Relaxed structures: BaSrZr2O6

In BaSrZr2O6, one Zr atom in 8 was replaced by Nb, Hf or Ta. All runs used one cell of 40 atoms, in which the atoms and the lattice relaxed.

BaSrZr2O6 (I-42m), relaxed in r2SCAN:
{"group": "I-42m", "cell": {"a": 5.85, "c": 8.408}, "sites": [["Ba", "2b", 0, 0, 0.5], ["O", "4c", 0, 0.5, 0], ["O", "8i", 0.2065, 0.2065, 0.7606], ["Sr", "2a", 0, 0, 0], ["Zr", "4d", 0, 0.5, 0.25]]}

BaSrZr2O6 (I-42m), relaxed in r2SCAN+D3(BJ)-ATM:
{"group": "I-42m", "cell": {"a": 5.836, "c": 8.395}, "sites": [["Ba", "2b", 0, 0, 0.5], ["O", "4c", 0, 0.5, 0], ["O", "8i", 0.2057, 0.2057, 0.7608], ["Sr", "2a", 0, 0, 0], ["Zr", "4d", 0, 0.5, 0.25]]}

Nb substituting for Zr in BaSrZr2O6 (I-42m), 1 in 8, spin-polarized, relaxed in r2SCAN:
{"group": "I-4", "cell": {"a": 8.257, "c": 16.766}, "sites": [["Ba", "8g", 0.2493, 0.7501, 0.6248], ["Nb", "2b", 0, 0, 0.5], ["O", "4e", 0, 0, 0.1255], ["O", "4e", 0, 0, 0.3778], ["O", "4f", 0, 0.5, 0.1247], ["O", "4f", 0, 0.5, 0.6251], ["O", "8g", 0.0327, 0.7557, 0.4971], ["O", "8g", 0.037, 0.7496, 0.9952], ["O", "8g", 0.0447, 0.2499, 0.2456], ["O", "8g", 0.0448, 0.2498, 0.7438], ["Sr", "8g", 0.2482, 0.2498, 0.6243], ["Zr", "2a", 0, 0, 0], ["Zr", "2c", 0, 0.5, 0.25], ["Zr", "2d", 0, 0.5, 0.75], ["Zr", "4e", 0, 0, 0.2506], ["Zr", "4f", 0, 0.5, 0.0001]]}

Nb substituting for Zr in BaSrZr2O6 (I-42m), 1 in 8, spin-polarized, relaxed in PBEsol:
{"group": "I-4", "cell": {"a": 8.199, "c": 16.693}, "sites": [["Ba", "8g", 0.2493, 0.75, 0.6248], ["Nb", "2b", 0, 0, 0.5], ["O", "4e", 0, 0, 0.1256], ["O", "4e", 0, 0, 0.3782], ["O", "4f", 0, 0.5, 0.1247], ["O", "4f", 0, 0.5, 0.6251], ["O", "8g", 0.0365, 0.756, 0.4968], ["O", "8g", 0.0416, 0.7496, 0.9949], ["O", "8g", 0.0485, 0.2498, 0.2455], ["O", "8g", 0.0485, 0.2497, 0.7436], ["Sr", "8g", 0.2485, 0.25, 0.6244], ["Zr", "2a", 0, 0, 0], ["Zr", "2c", 0, 0.5, 0.25], ["Zr", "2d", 0, 0.5, 0.75], ["Zr", "4e", 0, 0, 0.2505], ["Zr", "4f", 0, 0.5, 0.0001]]}

Nb substituting for Zr in BaSrZr2O6 (I-42m), 1 in 8, spin-polarized, relaxed in r2SCAN+D3(BJ)-ATM:
{"group": "I-4", "cell": {"a": 8.237, "c": 16.74}, "sites": [["Ba", "8g", 0.2493, 0.7501, 0.6248], ["Nb", "2b", 0, 0, 0.5], ["O", "4e", 0, 0, 0.1255], ["O", "4e", 0, 0, 0.3778], ["O", "4f", 0, 0.5, 0.1247], ["O", "4f", 0, 0.5, 0.6251], ["O", "8g", 0.0336, 0.7557, 0.497], ["O", "8g", 0.038, 0.7496, 0.9951], ["O", "8g", 0.0455, 0.2499, 0.2454], ["O", "8g", 0.0457, 0.2498, 0.7438], ["Sr", "8g", 0.2483, 0.2498, 0.6242], ["Zr", "2a", 0, 0, 0], ["Zr", "2c", 0, 0.5, 0.25], ["Zr", "2d", 0, 0.5, 0.75], ["Zr", "4e", 0, 0, 0.2506], ["Zr", "4f", 0, 0.5, 0.0001]]}

Hf substituting for Zr in BaSrZr2O6 (I-42m), 1 in 8, relaxed in r2SCAN:
{"group": "I-4", "cell": {"a": 8.269, "c": 16.799}, "sites": [["Ba", "8g", 0.2498, 0.75, 0.6249], ["Hf", "2b", 0, 0, 0.5], ["O", "4e", 0, 0, 0.1252], ["O", "4e", 0, 0, 0.3757], ["O", "4f", 0, 0.5, 0.1249], ["O", "4f", 0, 0.5, 0.625], ["O", "8g", 0.0414, 0.751, 0.4951], ["O", "8g", 0.0422, 0.75, 0.9948], ["O", "8g", 0.0437, 0.25, 0.2448], ["O", "8g", 0.0438, 0.25, 0.7444], ["Sr", "8g", 0.2495, 0.2496, 0.6247], ["Zr", "2a", 0, 0, 0], ["Zr", "2c", 0, 0.5, 0.25], ["Zr", "2d", 0, 0.5, 0.75], ["Zr", "4e", 0, 0, 0.2503], ["Zr", "4f", 0, 0.5, 0.5]]}

Hf substituting for Zr in BaSrZr2O6 (I-42m), 1 in 8, relaxed in PBEsol:
{"group": "I-4", "cell": {"a": 8.212, "c": 16.731}, "sites": [["Ba", "8g", 0.2499, 0.75, 0.6249], ["Hf", "2b", 0, 0, 0.5], ["O", "4e", 0, 0, 0.1251], ["O", "4e", 0, 0, 0.3755], ["O", "4f", 0, 0.5, 0.1249], ["O", "4f", 0, 0.5, 0.625], ["O", "8g", 0.0458, 0.7508, 0.4948], ["O", "8g", 0.0466, 0.75, 0.9945], ["O", "8g", 0.0477, 0.25, 0.2445], ["O", "8g", 0.0477, 0.25, 0.7442], ["Sr", "8g", 0.2497, 0.2498, 0.6248], ["Zr", "2a", 0, 0, 0], ["Zr", "2c", 0, 0.5, 0.25], ["Zr", "2d", 0, 0.5, 0.75], ["Zr", "4e", 0, 0, 0.2502], ["Zr", "4f", 0, 0.5, 0]]}

Hf substituting for Zr in BaSrZr2O6 (I-42m), 1 in 8, relaxed in r2SCAN+D3(BJ)-ATM:
{"group": "I-4", "cell": {"a": 8.249, "c": 16.773}, "sites": [["Ba", "8g", 0.2498, 0.75, 0.6249], ["Hf", "2b", 0, 0, 0.5], ["O", "4e", 0, 0, 0.1252], ["O", "4e", 0, 0, 0.3757], ["O", "4f", 0, 0.5, 0.1249], ["O", "4f", 0, 0.5, 0.625], ["O", "8g", 0.0423, 0.751, 0.495], ["O", "8g", 0.0431, 0.75, 0.9946], ["O", "8g", 0.0446, 0.25, 0.2447], ["O", "8g", 0.0446, 0.25, 0.7443], ["Sr", "8g", 0.2495, 0.2497, 0.6247], ["Zr", "2a", 0, 0, 0], ["Zr", "2c", 0, 0.5, 0.25], ["Zr", "2d", 0, 0.5, 0.75], ["Zr", "4e", 0, 0, 0.2503], ["Zr", "4f", 0, 0.5, 0.5]]}

Ta substituting for Zr in BaSrZr2O6 (I-42m), 1 in 8, spin-polarized, relaxed in r2SCAN:
{"group": "I-4", "cell": {"a": 8.259, "c": 16.754}, "sites": [["Ba", "8g", 0.2493, 0.2497, 0.875], ["O", "4e", 0, 0, 0.1259], ["O", "4e", 0, 0, 0.3796], ["O", "4f", 0, 0.5, 0.1245], ["O", "4f", 0, 0.5, 0.625], ["O", "8g", 0.031, 0.7578, 0.4971], ["O", "8g", 0.0349, 0.7495, 0.9955], ["O", "8g", 0.0441, 0.2496, 0.2463], ["O", "8g", 0.0443, 0.2496, 0.7435], ["Sr", "8g", 0.249, 0.7497, 0.8754], ["Ta", "2b", 0, 0, 0.5], ["Zr", "2a", 0, 0, 0], ["Zr", "2c", 0, 0.5, 0.25], ["Zr", "2d", 0, 0.5, 0.75], ["Zr", "4e", 0, 0, 0.2508], ["Zr", "4f", 0, 0.5, 0]]}

Ta substituting for Zr in BaSrZr2O6 (I-42m), 1 in 8, spin-polarized, relaxed in PBEsol:
{"group": "I-4", "cell": {"a": 8.203, "c": 16.683}, "sites": [["Ba", "8g", 0.2492, 0.2497, 0.875], ["O", "4e", 0, 0, 0.1259], ["O", "4e", 0, 0, 0.3794], ["O", "4f", 0, 0.5, 0.1246], ["O", "4f", 0, 0.5, 0.625], ["O", "8g", 0.0354, 0.7574, 0.4968], ["O", "8g", 0.0399, 0.7495, 0.9952], ["O", "8g", 0.0479, 0.2497, 0.2461], ["O", "8g", 0.0479, 0.2496, 0.7434], ["Sr", "8g", 0.2488, 0.7499, 0.8752], ["Ta", "2b", 0, 0, 0.5], ["Zr", "2a", 0, 0, 0], ["Zr", "2c", 0, 0.5, 0.25], ["Zr", "2d", 0, 0.5, 0.75], ["Zr", "4e", 0, 0, 0.2508], ["Zr", "4f", 0, 0.5, 0]]}

Ta substituting for Zr in BaSrZr2O6 (I-42m), 1 in 8, spin-polarized, relaxed in r2SCAN+D3(BJ)-ATM:
{"group": "I-4", "cell": {"a": 8.24, "c": 16.727}, "sites": [["Ba", "8g", 0.2492, 0.2498, 0.875], ["O", "4e", 0, 0, 0.1259], ["O", "4e", 0, 0, 0.3795], ["O", "4f", 0, 0.5, 0.1245], ["O", "4f", 0, 0.5, 0.625], ["O", "8g", 0.0319, 0.7577, 0.497], ["O", "8g", 0.0359, 0.7495, 0.9954], ["O", "8g", 0.045, 0.2497, 0.2462], ["O", "8g", 0.0452, 0.2496, 0.7435], ["Sr", "8g", 0.2491, 0.7498, 0.8754], ["Ta", "2b", 0, 0, 0.5], ["Zr", "2a", 0, 0, 0], ["Zr", "2c", 0, 0.5, 0.25], ["Zr", "2d", 0, 0.5, 0.75], ["Zr", "4e", 0, 0, 0.2508], ["Zr", "4f", 0, 0.5, 0]]}
